Relaxed structures: SiGeCO6

In SiGeCO6, every Ge atom was replaced by Ti or Sn. Each began in the structure of SiGeCO6, and the atoms and the lattice relaxed within its symmetry.

TiSiCO6 (P2), held on the lattice of SiGeCO6, relaxed in PBE (VASP):
{"group": "P2", "cell": {"a": 4.853, "b": 5.383, "c": 4.873, "beta": 117.96}, "sites": [["C", "1d", 0.5, 0.3218, 0.5], ["O", "2e", 0.1632, 0.8514, 0.8053], ["O", "2e", 0.2448, 0.1775, 0.4352], ["O", "2e", 0.4157, 0.4683, 0.2455], ["Si", "1b", 0, 0.0224, 0.5], ["Ti", "1c", 0.5, 0.6612, 0]]}
